Relaxed structures: SrCrF6

In SrCrF6, every Cr atom was replaced by Ti, Sn or W. Each began in the structure of SrCrF6, and the atoms and the lattice relaxed within its symmetry.

SrCrF6 (R-3m), spin-polarized, relaxed in vdW-DF2 (VASP):
{"group": "R-3m", "cell": {"a": 7.236, "c": 7.014}, "sites": [["Cr", "3b", 0, 0, 0.5], ["F", "18h", 0.0952, 0.5476, 0.3269], ["Sr", "3a", 0, 0, 0]]}

SrCrF6 (R-3m), spin-polarized, relaxed in LDA (SIESTA):
{"group": "R-3m", "cell": {"a": 6.921, "c": 6.64}, "sites": [["Cr", "3b", 0, 0, 0.5], ["F", "18h", 0.0933, 0.5466, 0.3307], ["Sr", "3a", 0, 0, 0]]}

SrTiF6 (R-3m), relaxed in vdW-DF2 (VASP):
{"group": "R-3m", "cell": {"a": 7.283, "c": 7.159}, "sites": [["F", "18h", 0.0929, 0.5465, 0.3284], ["Sr", "3a", 0, 0, 0], ["Ti", "3b", 0, 0, 0.5]]}

SrTiF6 (R-3m), relaxed in LDA (SIESTA):
{"group": "R-3m", "cell": {"a": 6.968, "c": 6.8}, "sites": [["F", "18h", 0.0903, 0.5452, 0.3332], ["Sr", "3a", 0, 0, 0], ["Ti", "3b", 0, 0, 0.5]]}

SrSnF6 (R-3m), unstable to distortion according to a learned potential, relaxed in PBEsol (our DFT code):
{"group": "R-3m", "cell": {"a": 7.266, "c": 7.22}, "sites": [["F", "18h", 0.0889, 0.5444, 0.3386], ["Sn", "3b", 0, 0, 0.5], ["Sr", "3a", 0, 0, 0]]}

SrSnF6 (R-3m), unstable to distortion according to a learned potential, relaxed in vdW-DF2 (VASP):
{"group": "R-3m", "cell": {"a": 7.402, "c": 7.417}, "sites": [["F", "18h", 0.0876, 0.5438, 0.3383], ["Sn", "3b", 0, 0, 0.5], ["Sr", "3a", 0, 0, 0]]}

SrSnF6 (R-3m), unstable to distortion according to a learned potential, relaxed in LDA (SIESTA):
{"group": "R-3m", "cell": {"a": 7.07, "c": 7.073}, "sites": [["F", "18h", 0.0855, 0.5428, 0.3462], ["Sn", "3b", 0, 0, 0.5], ["Sr", "3a", 0, 0, 0]]}

SrWF6 (R-3m), unstable to distortion according to a learned potential, relaxed in vdW-DF2 (VASP):
{"group": "R-3m", "cell": {"a": 7.35, "c": 7.447}, "sites": [["F", "18h", 0.0886, 0.5443, 0.3389], ["Sr", "3a", 0, 0, 0], ["W", "3b", 0, 0, 0.5]]}

SrWF6 (R-3m), unstable to distortion according to a learned potential, relaxed in r2SCAN (our DFT code):
{"group": "R-3m", "cell": {"a": 7.22, "c": 7.228}, "sites": [["F", "18h", 0.09, 0.545, 0.3382], ["Sr", "3a", 0, 0, 0], ["W", "3b", 0, 0, 0.5]]}

SrWF6 (R-3m), unstable to distortion according to a learned potential, relaxed in LDA (SIESTA):
{"group": "R-3m", "cell": {"a": 7.006, "c": 7.075}, "sites": [["F", "18h", 0.0878, 0.5439, 0.3443], ["Sr", "3a", 0, 0, 0], ["W", "3b", 0, 0, 0.5]]}

SrTiF6 (R-3m), held on the lattice of SrCrF6, relaxed in PBEsol (our DFT code):
{"group": "R-3m", "cell": {"a": 7.109, "c": 6.799}, "sites": [["F", "18h", 0.0929, 0.5465, 0.3321], ["Sr", "3a", 0, 0, 0], ["Ti", "3b", 0, 0, 0.5]]}

SrTiF6 (R-3m), held on the lattice of SrCrF6, relaxed in vdW-DF2 (VASP):
{"group": "R-3m", "cell": {"a": 7.236, "c": 7.014}, "sites": [["F", "18h", 0.0919, 0.546, 0.3308], ["Sr", "3a", 0, 0, 0], ["Ti", "3b", 0, 0, 0.5]]}

SrTiF6 (R-3m), held on the lattice of SrCrF6, relaxed in r2SCAN (our DFT code):
{"group": "R-3m", "cell": {"a": 7.107, "c": 6.835}, "sites": [["F", "18h", 0.0928, 0.5464, 0.3314], ["Sr", "3a", 0, 0, 0], ["Ti", "3b", 0, 0, 0.5]]}

SrTiF6 (R-3m), held on the lattice of SrCrF6, relaxed in LDA (SIESTA):
{"group": "R-3m", "cell": {"a": 6.922, "c": 6.64}, "sites": [["F", "18h", 0.089, 0.5445, 0.3353], ["Sr", "3a", 0, 0, 0], ["Ti", "3b", 0, 0, 0.5]]}
